Relaxed structures: InAs

One point defect at a time was put into InAs: As vacancy; In-on-As antisite; As interstitial. The perfect cell has 32 atoms. Its lattice was held, and the atoms relaxed.

InAs (F-43m), relaxed in PBE (VASP):
{"group": "F-43m", "cell": {"a": 6.19}, "sites": [["As", "4a", 0, 0, 0], ["In", "4d", 0.25, 0.25, 0.75]]}

A neutral As vacancy in InAs (F-43m), 32-atom cell, spin-polarized, relaxed in PBE (VASP):
{"group": "I-43m", "cell": {"a": 12.38}, "sites": [["As", "6b", 0, 0, 0.5], ["As", "24g", 0.0004, 0.2471, 0.2471], ["In", "8c", 0.1139, 0.1139, 0.1139], ["In", "24g", 0.126, 0.3738, 0.3738]]}

A neutral In-on-As antisite in InAs (F-43m), 32-atom cell, spin-polarized, relaxed in PBE (VASP):
{"group": "I-43m", "cell": {"a": 12.38}, "sites": [["As", "6b", 0, 0, 0.5], ["As", "24g", 0.0001, 0.2521, 0.7479], ["In", "2a", 0, 0, 0], ["In", "8c", 0.1308, 0.1308, 0.1308], ["In", "24g", 0.1237, 0.1237, 0.6256]]}

A neutral As interstitial in InAs (F-43m), 32-atom cell, spin-polarized, relaxed in PBE (VASP):
33
Lattice="-6.1901 -6.1901 -6.1901 -6.1901 -6.1901 6.1901 -6.1901 6.1901 -6.1901" pbc="T T T"
As -9.285 0 -9.259
In -10.86 -1.577 -7.799
As -15.495 -3.119 -6.272
As -12.356 0.02 -6.272
As -18.506 -6.182 -6.168
As -12.445 -6.198 -6.168
As -9.277 -3.03 -6.168
As -9.293 3.03 -6.168
In -13.844 -1.631 -4.843
In -10.778 -4.697 -4.699
In -13.995 -7.726 -4.64
In -16.956 -4.654 -4.64
In -7.75 -1.48 -4.64
In -10.821 1.48 -4.64
As -12.312 -3.163 -3.201
As -6.188 -3.093 -3.177
As -6.258 3.163 -3.2
As -9.285 -6.19 -3.113
As -9.285 0 -3.069
As -3.969 0.874 -2.463
In -10.846 -7.751 -1.615
In -13.9 -4.613 -1.609
In -7.724 -4.629 -1.615
In -10.863 -1.575 -1.609
In -7.708 1.575 -1.609
In -13.797 -10.701 -1.447
In -4.774 -1.679 -1.447
As -12.404 -6.209 -0.082
As -9.266 -3.071 -0.082
In -10.916 -4.559 1.347
In -1.601 -1.494 1.491
As -6.192 -3.097 3.013
As -8.41 -7.065 3.727
